Orthorhombic Mn5Rh8C4 from first principles

The starting structure is that of Rh8Zn5B4 (Cmmm), with Zn replaced by Mn, and B replaced by C.

Method
VASP relaxed the atoms and the lattice in PBE, with PBE PAW potentials (C, Mn_pv, Rh_pv), a 520 eV cutoff, Gaussian smearing of 0.1 eV and 4×4×10 k-points along the computed cell's own vectors. The spins are collinear and spin–orbit coupling is left out, so no moment has an orbital part. An atom's moment is the part within a sphere round it, so the atoms' moments needn't add up to the cell's. In a test, such moments on V to Ni lay typically 0.2 to 0.4 μB from measured ordered moments. In a test, a search of spin orders like the one below ended with antiparallel spins for three in four known antiferromagnets, and with parallel ones for seven in eight ferromagnets.

Computing times, on virtual CPUs of a shared Intel Xeon server
Method | k-points | Work | Runs | Total CPU time
PBE (VASP) | 4×4×10 | 1 cell of 17 atoms, relaxed | 8 | 7.3 h
A total includes any relaxation, mostly from another method's geometry, and further runs for band edges, spin states, other properties or references, whose cells and meshes can differ.

A machine-learned potential finds that the relaxed structure, once disturbed, distorts and gains about 9 meV per atom or more. The relaxed crystal lies within 0.1 Å of the higher symmetry Cmmm. In a test of crystals so near a higher symmetry, about one in twenty had stopped over 1 meV per atom short of its minimum. The PBE formation energy is against the pure elements, each relaxed by the same method, and has no fitted corrections. In a test on known compounds, such values lay typically 0.05 eV per atom from measured enthalpies, and over 0.18 in one case of ten.

Structure
The crystal is orthorhombic, Amm2 (No. 38), with a = 2.821 Å, b = 17.819 Å, c = 8.342 Å. These and the sites are of the conventional cell, and the computed one has 17 atoms.

Element | Site | Position | Spin moment in PBE (μB)
C | 4e | 1/2, 0.3417, 0.1875 | −0.02
C | 4e | 1/2, 0.1577, 0.3107 | 0.00
Mn | 4e | 1/2, 0.2016, 0.0016 | 3.85
Mn | 2b | 1/2, 0, 0.6542 | 3.74
Mn | 2b | 1/2, 0, 0.9956 | −3.70
Mn | 2b | 1/2, 0, 0.3488 | −3.77
Rh | 4d | 0, 0.1265, 0.4997 | 0.04
Rh | 4d | 0, 0.1020, 0.1737 | 0.01
Rh | 4d | 0, 0.3978, 0.3254 | 0.17
Rh | 4d | 0, 0.2498, 0.2520 | 0.25

Results
Net spin moment of the 17-atom cell: PBE gives 5.09 μB
Formation energy: PBE gives 0.259 eV/atom
Volume: PBE gives 12.33 Å³ per atom

In PBE the state given has antiparallel spins that don't cancel, and no gap or one of under 0.1 eV. Its spins started with sizes of 4 μB on Mn. The crystal was first relaxed from a start with parallel spins, and two other patterns of signs were then tried at that geometry. The lower lay 20 meV per atom of Mn below the first state, so it was relaxed in its turn and is the one given. The first had parallel spins, with a net moment of 21.82 μB for this cell. An order that wasn't tried may lie lower. The relaxation kept the symmetry of the atoms and their starting spins. Any distortions of under 0.02 Å were then averaged out. The crystal started in the space group Cmmm and ended in Amm2. That change may belong to this one state at 0 K, and need not be seen in a sample.

As the formation energy is positive, the crystal is unstable against its elements in this method.